Crystal record: Ag3Zn (R-3m)

This crystal was derived from Cu3Zn (R-3m) by replacing Cu by Ag.

How was it computed?
We optimised the atoms and lattice with plane-wave LDA in VASP, keeping the symmetry. For comparison we relaxed it with the machine-learned potential PET-OMat-S.

Computing times, on virtual CPUs of a shared server
Method | k-points | One run
LDA (VASP) | 15×15×15 | 3.5 min on 1 CPU
MS2 (VASP) | 15×15×15 | 7.2 min on 6 CPUs
PET-OMat-S | n/a | under 1 s on 1 CPU
One run is the wall time to compute the 4-atom cell from scratch, at fixed geometry with those k-points, plus any analysis of its bands, orbitals and charges, which differs between methods.

The density of states is a broadened average over interpolated bands, and can be 20% or more from the value at the Fermi level itself. The Fermi velocity is from interpolated bands, which at times puts it 10 to 20% too low.

Where are the atoms?
Trigonal, R-3m (No. 166, hexagonal axes), with a = 2.827 Å, c = 26.806 Å
Ag 6c (0, 0, 0.2537), 3b (0, 0, 1/2)
Zn 3a (0, 0, 0)

What does the calculation predict?
Formation energy (eV/atom): LDA gives −0.021, PET-OMat-S gives −0.031
Volume per atom (Å³): LDA gives 15.46, PET-OMat-S gives 17.15
Bulk modulus (GPa): PET-OMat-S gives 87
Density of states at E_F (states/eV per atom): LDA gives 0.25
Shear modulus (GPa): PET-OMat-S gives 22
Debye temperature from elasticity (K): PET-OMat-S gives 198
Highest phonon at Γ (cm⁻¹): PET-OMat-S gives 173
Mean Fermi velocity (10⁵ m/s): LDA gives 12.0

It has no band gap in LDA, and the states at the Fermi level are mainly Ag d and Ag p. Local-orbital PBEsol in the program SIESTA disagrees on the bulk modulus, giving 116 GPa.

What is known of its stability?
At 0 K, local-orbital PBEsol in the program SIESTA finds no imaginary vibration at the zone centre.